Relaxed structures: Mo

Superlattices of Mo and Ta were built with (001) interfaces. Each has n planes of Mo and then n of Ta, and n was varied. Each stands free: its atoms and lattice relaxed, so the two kinds of layer share one in-plane lattice. The two pure crystals are given unstrained, in the same structure.

Mo (Im-3m), relaxed in SCAN (VASP):
{"group": "Im-3m", "cell": {"a": 3.144}, "sites": [["Mo", "2a", 0, 0, 0]]}

TaMo (Pm-3m), 1 + 1 superlattice, relaxed in PBEsol (VASP):
{"group": "Pm-3m", "cell": {"a": 3.197}, "sites": [["Mo", "1b", 0.5, 0.5, 0.5], ["Ta", "1a", 0, 0, 0]]}

TaMo (Pm-3m), 1 + 1 superlattice, relaxed in LDA (Quantum ESPRESSO):
{"group": "Pm-3m", "cell": {"a": 3.173}, "sites": [["Mo", "1b", 0.5, 0.5, 0.5], ["Ta", "1a", 0, 0, 0]]}

TaMo (Pm-3m), 1 + 1 superlattice, relaxed in SCAN (VASP):
{"group": "Pm-3m", "cell": {"a": 3.2}, "sites": [["Mo", "1b", 0.5, 0.5, 0.5], ["Ta", "1a", 0, 0, 0]]}

TaMo (P4/nmm), 2 + 2 superlattice, relaxed in PBEsol (VASP):
{"group": "P4/nmm", "origin": 2, "cell": {"a": 3.185, "c": 6.459}, "sites": [["Mo", "2c", 0.25, 0.25, 0.8815], ["Ta", "2c", 0.25, 0.25, 0.3681]]}

TaMo (P4/mmm), 3 + 3 superlattice, relaxed in PBEsol (VASP):
{"group": "P4/mmm", "cell": {"a": 3.187, "c": 9.686}, "sites": [["Mo", "1a", 0, 0, 0], ["Mo", "2h", 0.5, 0.5, 0.1593], ["Ta", "1d", 0.5, 0.5, 0.5], ["Ta", "2g", 0, 0, 0.3238]]}
